Relaxed structures: Sb2SeTe2

In Sb2SeTe2, a fraction x of the Sb atoms was replaced by Bi. Every composition used one cell of 10 atoms with 4 of these sites, and the atoms and the lattice relaxed.

Sb2SeTe2 (C2/m), relaxed in HSE06+D3 (VASP):
{"group": "C2/m", "cell": {"a": 7.237, "b": 4.175, "c": 10.347, "beta": 103.52}, "sites": [["Sb", "4i", 0.1077, 0.5, 0.8237], ["Se", "2a", 0, 0, 0], ["Te", "4i", 0.2176, 0, 0.653]]}

Sb2SeTe2 (C2/m), relaxed in rev-vdW-DF2 (VASP):
{"group": "C2/m", "cell": {"a": 7.326, "b": 4.226, "c": 10.267, "beta": 103.72}, "sites": [["Sb", "4i", 0.1069, 0.5, 0.8209], ["Se", "2a", 0, 0, 0], ["Te", "4i", 0.2153, 0, 0.6451]]}

BiSb3Se2Te4 (Pm), relaxed in HSE06+D3 (VASP):
{"group": "Pm", "cell": {"a": 7.294, "b": 4.2, "c": 10.398, "beta": 103.57}, "sites": [["Bi", "1a", 0.3896, 0, 0.1738], ["Sb", "1a", 0.6052, 0, 0.8175], ["Sb", "1b", 0.11, 0.5, 0.8267], ["Sb", "1b", 0.8972, 0.5, 0.181], ["Se", "1a", 0.9985, 0, 0.9988], ["Se", "1b", 0.4978, 0.5, 0.9949], ["Te", "1a", 0.2172, 0, 0.6555], ["Te", "1a", 0.7906, 0, 0.3489], ["Te", "1b", 0.2757, 0.5, 0.3514], ["Te", "1b", 0.7181, 0.5, 0.6518]]}

BiSb3Se2Te4 (Pm), relaxed in rev-vdW-DF2 (VASP):
{"group": "Pm", "cell": {"a": 7.375, "b": 4.253, "c": 10.299, "beta": 103.77}, "sites": [["Bi", "1a", 0.3918, 0, 0.1786], ["Sb", "1a", 0.6058, 0, 0.8167], ["Sb", "1b", 0.1075, 0.5, 0.8225], ["Sb", "1b", 0.8954, 0.5, 0.1812], ["Se", "1a", 0.9969, 0, 0.9986], ["Se", "1b", 0.5008, 0.5, 0.9958], ["Te", "1a", 0.2148, 0, 0.6474], ["Te", "1a", 0.7918, 0, 0.3561], ["Te", "1b", 0.2789, 0.5, 0.3591], ["Te", "1b", 0.7163, 0.5, 0.6438]]}

BiSbSeTe2 (P2/m), relaxed in HSE06+D3 (VASP):
{"group": "P2/m", "cell": {"a": 7.344, "b": 4.231, "c": 10.445, "beta": 103.61}, "sites": [["Bi", "2n", 0.1088, 0.5, 0.8212], ["Sb", "2m", 0.3949, 0, 0.1778], ["Se", "1a", 0, 0, 0], ["Se", "1e", 0.5, 0.5, 0], ["Te", "2m", 0.2256, 0, 0.6486], ["Te", "2n", 0.291, 0.5, 0.3456]]}

BiSbSeTe2 (P2/m), relaxed in rev-vdW-DF2 (VASP):
{"group": "P2/m", "cell": {"a": 7.425, "b": 4.278, "c": 10.336, "beta": 103.84}, "sites": [["Bi", "2n", 0.1075, 0.5, 0.8176], ["Sb", "2m", 0.3948, 0, 0.1796], ["Se", "1a", 0, 0, 0], ["Se", "1e", 0.5, 0.5, 0], ["Te", "2m", 0.2224, 0, 0.6402], ["Te", "2n", 0.2922, 0.5, 0.3535]]}

Bi3SbSe2Te4 (Pm), relaxed in HSE06+D3 (VASP):
{"group": "Pm", "cell": {"a": 7.389, "b": 4.261, "c": 10.486, "beta": 103.57}, "sites": [["Bi", "1a", 0.3915, 0, 0.1755], ["Bi", "1b", 0.1097, 0.5, 0.8235], ["Bi", "1b", 0.8944, 0.5, 0.1825], ["Sb", "1a", 0.6023, 0, 0.8167], ["Se", "1a", 0.0001, 0, 0.999], ["Se", "1b", 0.4993, 0.5, 0.9959], ["Te", "1a", 0.2253, 0, 0.6508], ["Te", "1a", 0.7833, 0, 0.353], ["Te", "1b", 0.2844, 0.5, 0.3498], ["Te", "1b", 0.7097, 0.5, 0.6533]]}

Bi3SbSe2Te4 (Pm), relaxed in rev-vdW-DF2 (VASP):
{"group": "Pm", "cell": {"a": 7.46, "b": 4.303, "c": 10.385, "beta": 103.8}, "sites": [["Bi", "1a", 0.3931, 0, 0.179], ["Bi", "1b", 0.1075, 0.5, 0.8193], ["Bi", "1b", 0.8942, 0.5, 0.1841], ["Sb", "1a", 0.6037, 0, 0.8164], ["Se", "1a", 0.9979, 0, 0.9988], ["Se", "1b", 0.501, 0.5, 0.9961], ["Te", "1a", 0.2219, 0, 0.6427], ["Te", "1a", 0.7853, 0, 0.3609], ["Te", "1b", 0.2866, 0.5, 0.3574], ["Te", "1b", 0.7087, 0.5, 0.6454]]}

Bi2SeTe2 (C2/m), relaxed in HSE06+D3 (VASP):
{"group": "C2/m", "cell": {"a": 7.431, "b": 4.29, "c": 10.523, "beta": 103.6}, "sites": [["Bi", "4i", 0.1066, 0.5, 0.8197], ["Se", "2a", 0, 0, 0], ["Te", "4i", 0.2166, 0, 0.6495]]}
